La2Y2Mg2AlGa (Pma2)

This crystal was modelled from LaYAgAl (P4mm) by replacing Ag by Mg, then making a 2 + 2 superlattice of Al and Ga (110) planes (on the ordered crystal's own axes).

Method
The geometry is from r2SCAN (VASP, 450 eV cutoff) under symmetry constraints. Values from PBEsol (VASP) and the machine-learned potential PET-OMat-S follow a separate relaxation.

Computing times, on virtual CPUs of a shared Intel Xeon server
Method | k-points | One run
r2SCAN (VASP) | 6×4×3 | 2.1 min on 16 CPUs
PBEsol (VASP) | 6×4×3 | 3.5 min on 12 CPUs
TASK (VASP) | 6×4×3 | 14 min on 4 CPUs
revTPSS (VASP) | 6×4×3 | 72 min on 4 CPUs
PET-OMat-S | n/a | under 1 s on 1 CPU
One run is the wall time to compute the 16-atom cell from scratch, at fixed geometry with those k-points, plus any analysis of its bands, orbitals and charges, which differs between methods.

The density of states is a broadened average over interpolated bands, and can be 20% or more from the value at the Fermi level itself. The k-mesh alone can make changes of about 3% in the density of states, so its trend here is hardly resolved.

Structure
The crystal is orthorhombic (Pma2). Its primitive cell in extended XYZ format, in Å:
16
Lattice="0 -5.3074 0 -7.7358 0 0 0 0 -10.6185" pbc="T T T"
Ga -2.053 -2.654 -0.029
Ga -2.053 0 -7.935
Al -2.024 -2.654 -5.268
Al -2.024 0 -2.696
Y -3.624 0 -10.609
Y -3.684 0 -5.329
Y -3.684 -2.654 -2.635
Y -3.624 -2.654 -7.974
Mg -5.557 -2.654 -10.597
Mg -5.556 -2.654 -5.317
Mg -5.556 0 -2.647
Mg -5.557 0 -7.985
La -0.097 0 -10.599
La -0.055 0 -5.337
La -0.055 -2.654 -2.627
La -0.097 -2.654 -7.983

Properties
Method | Formation energy (eV/atom) | Volume per atom (Å³) | Bulk modulus (GPa) | Density of states within 0.4 eV of E_F (states/eV per atom)
r2SCAN | −0.345 | 27.25 | n/a | 0.69
PBEsol | −0.298 | 26.09 | n/a | 0.79
PET-OMat-S | −0.303 | 27.15 | 42 | n/a

It has no band gap in r2SCAN, and the states at the Fermi level are mainly Y d and La d.

Stability
At 0 K, PET-OMat-S finds no imaginary vibration in a supercell of 64 atoms.